Relaxed structures: GdIn2

In GdIn2, every Gd atom was replaced by La or Lu. Each began in the structure of GdIn2, and the atoms and the lattice relaxed within its symmetry.

GdIn2 (P6/mmm), spin-polarized, unstable to distortion according to a learned potential, relaxed in PBEsol (VASP):
{"group": "P6/mmm", "cell": {"a": 4.951, "c": 3.495}, "sites": [["Gd", "1a", 0, 0, 0], ["In", "2d", "1/3", "2/3", 0.5]]}

GdIn2 (P6/mmm), spin-polarized, unstable to distortion according to a learned potential, relaxed in r2SCAN (VASP):
{"group": "P6/mmm", "cell": {"a": 4.978, "c": 3.575}, "sites": [["Gd", "1a", 0, 0, 0], ["In", "2d", "1/3", "2/3", 0.5]]}

GdIn2 (P6/mmm), spin-polarized, unstable to distortion according to a learned potential, relaxed in SCAN+rVV10 (VASP):
{"group": "P6/mmm", "cell": {"a": 4.927, "c": 3.552}, "sites": [["Gd", "1a", 0, 0, 0], ["In", "2d", "1/3", "2/3", 0.5]]}

LaIn2 (P6/mmm), unstable to distortion according to a learned potential, relaxed in PBEsol (VASP):
{"group": "P6/mmm", "cell": {"a": 4.983, "c": 3.768}, "sites": [["In", "2d", "1/3", "2/3", 0.5], ["La", "1a", 0, 0, 0]]}

LaIn2 (P6/mmm), unstable to distortion according to a learned potential, relaxed in r2SCAN (VASP):
{"group": "P6/mmm", "cell": {"a": 4.99, "c": 3.936}, "sites": [["In", "2d", "1/3", "2/3", 0.5], ["La", "1a", 0, 0, 0]]}

LaIn2 (P6/mmm), unstable to distortion according to a learned potential, relaxed in SCAN+rVV10 (VASP):
{"group": "P6/mmm", "cell": {"a": 4.911, "c": 3.999}, "sites": [["In", "2d", "1/3", "2/3", 0.5], ["La", "1a", 0, 0, 0]]}

LuIn2 (P6/mmm), relaxed in r2SCAN (VASP):
{"group": "P6/mmm", "cell": {"a": 4.969, "c": 3.384}, "sites": [["In", "2d", "1/3", "2/3", 0.5], ["Lu", "1a", 0, 0, 0]]}

LuIn2 (P6/mmm), relaxed in SCAN+rVV10 (VASP):
{"group": "P6/mmm", "cell": {"a": 4.924, "c": 3.345}, "sites": [["In", "2d", "1/3", "2/3", 0.5], ["Lu", "1a", 0, 0, 0]]}

LaIn2 (P6/mmm), held on the lattice of GdIn2, relaxed in PBEsol (VASP):
{"group": "P6/mmm", "cell": {"a": 4.95, "c": 3.495}, "sites": [["In", "2d", "1/3", "2/3", 0.5], ["La", "1a", 0, 0, 0]]}

LaIn2 (P6/mmm), held on the lattice of GdIn2, relaxed in r2SCAN (VASP):
{"group": "P6/mmm", "cell": {"a": 4.978, "c": 3.576}, "sites": [["In", "2d", "1/3", "2/3", 0.5], ["La", "1a", 0, 0, 0]]}

LaIn2 (P6/mmm), held on the lattice of GdIn2, relaxed in SCAN+rVV10 (VASP):
{"group": "P6/mmm", "cell": {"a": 4.927, "c": 3.55}, "sites": [["In", "2d", "1/3", "2/3", 0.5], ["La", "1a", 0, 0, 0]]}
